Relaxed structures: FeCo5Al4

Hydrostatic pressure was applied to FeCo5Al4. The atoms and the lattice relaxed at each pressure.

FeCo5Al4 (P4/mmm), spin-polarized, relaxed in mBEEF (VASP):
{"group": "P4/mmm", "cell": {"a": 2.818, "c": 14.182}, "sites": [["Al", "2g", 0, 0, 0.1999], ["Al", "2g", 0, 0, 0.4005], ["Co", "1d", 0.5, 0.5, 0.5], ["Co", "2h", 0.5, 0.5, 0.0973], ["Co", "2h", 0.5, 0.5, 0.3015], ["Fe", "1a", 0, 0, 0]]}

FeCo5Al4 (P4/mmm), spin-polarized, relaxed in r2SCAN (VASP):
{"group": "P4/mmm", "cell": {"a": 2.826, "c": 14.225}, "sites": [["Al", "2g", 0, 0, 0.1998], ["Al", "2g", 0, 0, 0.4008], ["Co", "1d", 0.5, 0.5, 0.5], ["Co", "2h", 0.5, 0.5, 0.097], ["Co", "2h", 0.5, 0.5, 0.301], ["Fe", "1a", 0, 0, 0]]}

FeCo5Al4 (P4/mmm), at 5 GPa, spin-polarized, relaxed in PBEsol (VASP):
{"group": "P4/mmm", "cell": {"a": 2.799, "c": 13.987}, "sites": [["Al", "2g", 0, 0, 0.1985], ["Al", "2g", 0, 0, 0.3995], ["Co", "1d", 0.5, 0.5, 0.5], ["Co", "2h", 0.5, 0.5, 0.0959], ["Co", "2h", 0.5, 0.5, 0.2993], ["Fe", "1a", 0, 0, 0]]}

FeCo5Al4 (P4/mmm), at 5 GPa, spin-polarized, relaxed in r2SCAN (VASP):
{"group": "P4/mmm", "cell": {"a": 2.802, "c": 14.107}, "sites": [["Al", "2g", 0, 0, 0.1997], ["Al", "2g", 0, 0, 0.4006], ["Co", "1d", 0.5, 0.5, 0.5], ["Co", "2h", 0.5, 0.5, 0.0971], ["Co", "2h", 0.5, 0.5, 0.3009], ["Fe", "1a", 0, 0, 0]]}

FeCo5Al4 (P4/mmm), at 10 GPa, spin-polarized, relaxed in PBEsol (VASP):
{"group": "P4/mmm", "cell": {"a": 2.779, "c": 13.875}, "sites": [["Al", "2g", 0, 0, 0.1986], ["Al", "2g", 0, 0, 0.3995], ["Co", "1d", 0.5, 0.5, 0.5], ["Co", "2h", 0.5, 0.5, 0.0962], ["Co", "2h", 0.5, 0.5, 0.2993], ["Fe", "1a", 0, 0, 0]]}

FeCo5Al4 (P4/mmm), at 10 GPa, spin-polarized, relaxed in r2SCAN (VASP):
{"group": "P4/mmm", "cell": {"a": 2.781, "c": 14.001}, "sites": [["Al", "2g", 0, 0, 0.1997], ["Al", "2g", 0, 0, 0.4004], ["Co", "1d", 0.5, 0.5, 0.5], ["Co", "2h", 0.5, 0.5, 0.0973], ["Co", "2h", 0.5, 0.5, 0.3008], ["Fe", "1a", 0, 0, 0]]}

FeCo5Al4 (P4/mmm), at 15 GPa, spin-polarized, relaxed in PBEsol (VASP):
{"group": "P4/mmm", "cell": {"a": 2.762, "c": 13.772}, "sites": [["Al", "2g", 0, 0, 0.1987], ["Al", "2g", 0, 0, 0.3995], ["Co", "1d", 0.5, 0.5, 0.5], ["Co", "2h", 0.5, 0.5, 0.0965], ["Co", "2h", 0.5, 0.5, 0.2994], ["Fe", "1a", 0, 0, 0]]}

FeCo5Al4 (P4/mmm), at 15 GPa, spin-polarized, relaxed in r2SCAN (VASP):
{"group": "P4/mmm", "cell": {"a": 2.763, "c": 13.902}, "sites": [["Al", "2g", 0, 0, 0.1998], ["Al", "2g", 0, 0, 0.4003], ["Co", "1d", 0.5, 0.5, 0.5], ["Co", "2h", 0.5, 0.5, 0.0974], ["Co", "2h", 0.5, 0.5, 0.3008], ["Fe", "1a", 0, 0, 0]]}

FeCo5Al4 (P4/mmm), at 20 GPa, spin-polarized, relaxed in PBEsol (VASP):
{"group": "P4/mmm", "cell": {"a": 2.745, "c": 13.68}, "sites": [["Al", "2g", 0, 0, 0.1988], ["Al", "2g", 0, 0, 0.3996], ["Co", "1d", 0.5, 0.5, 0.5], ["Co", "2h", 0.5, 0.5, 0.0968], ["Co", "2h", 0.5, 0.5, 0.2995], ["Fe", "1a", 0, 0, 0]]}

FeCo5Al4 (P4/mmm), at 20 GPa, spin-polarized, relaxed in mBEEF (VASP):
{"group": "P4/mmm", "cell": {"a": 2.739, "c": 13.753}, "sites": [["Al", "2g", 0, 0, 0.1995], ["Al", "2g", 0, 0, 0.4001], ["Co", "1d", 0.5, 0.5, 0.5], ["Co", "2h", 0.5, 0.5, 0.0976], ["Co", "2h", 0.5, 0.5, 0.3008], ["Fe", "1a", 0, 0, 0]]}

FeCo5Al4 (P4/mmm), at 20 GPa, spin-polarized, relaxed in r2SCAN (VASP):
{"group": "P4/mmm", "cell": {"a": 2.746, "c": 13.811}, "sites": [["Al", "2g", 0, 0, 0.1998], ["Al", "2g", 0, 0, 0.4002], ["Co", "1d", 0.5, 0.5, 0.5], ["Co", "2h", 0.5, 0.5, 0.0975], ["Co", "2h", 0.5, 0.5, 0.3007], ["Fe", "1a", 0, 0, 0]]}
